Pb5HgS6 (P-3m1)

Pb5HgS6 was derived from Pb5CdS6 (P-3m1; itself made from PbS by substitution) by replacing Cd by Hg.

Method
We optimised the atoms and lattice with plane-wave HSE06 in our DFT code, keeping the symmetry. For comparison we relaxed it with r2SCAN (our DFT code) and the machine-learned potential SevenNet-l3i5.

Computing times, on virtual CPUs of a shared AMD EPYC server
Method | k-points | One run
HSE06 (our DFT code) | 8×8×2 | 38 s on 6 CPUs
HSE06 (VASP) | 4×4×1 | not given
r2SCAN (our DFT code) | 8×8×2 | 43 s on 1 CPU
GLLB-SC (GPAW) | 8×8×2 | not given
MGGAC (VASP) | 8×8×2 | not given
HSE12 (VASP) | 4×4×1 | not given
SevenNet-l3i5 | n/a | under 1 s on 1 CPU
One run is the wall time to compute the 12-atom cell from scratch, at fixed geometry with those k-points, plus any analysis of its bands, orbitals and charges, which differs between methods. Semilocal runs correct the energies, forces and stresses of HSE06 (VASP) for a coarse k-mesh, and a single run's time leaves them out.

A machine-learned potential finds that this structure, once disturbed, distorts and gains at least 30 meV per atom. Spin-orbit coupling is left out of the properties listed below, though the crystal holds Hg and Pb. The formation energy's elemental references include the S8 molecule.

Properties
Method | Band gap (eV) | Formation energy (eV/atom) | Volume per atom (Å³) | Harmonic-mean electron mass (m_e)
HSE06 | 0.98 | −0.473 | 25.52 | n/a
r2SCAN | 0.80 | −0.582 | 25.61 | 0.199
SevenNet-l3i5 | n/a | −0.444 | 26.14 | n/a

In HSE06 the gap is direct. PBEsol in our DFT code disagrees on the band gap, giving 0.37 eV. All-electron LDA (VWN) in the program FLEUR disagrees on the band gap, giving 0.43 eV.

Stability
At 0 K, PBEsol in our DFT code finds it unstable against strain.

Structure
data_Pb5HgS6
_symmetry_space_group_name_H-M 'P-3m1'
_symmetry_Int_Tables_number 164
_cell_length_a 4.174
_cell_length_b 4.174
_cell_length_c 20.289
_cell_angle_alpha 90
_cell_angle_beta 90
_cell_angle_gamma 120
loop_
_atom_site_label
_atom_site_fract_x
_atom_site_fract_y
_atom_site_fract_z
S1 0.6667 0.3333 0.0717
S2 0 0 0.2427
S3 0.3333 0.6667 0.4142
Hg1 0 0 0
Pb1 0.3333 0.6667 0.1569
Pb2 0.6667 0.3333 0.3283
Pb3 0 0 0.5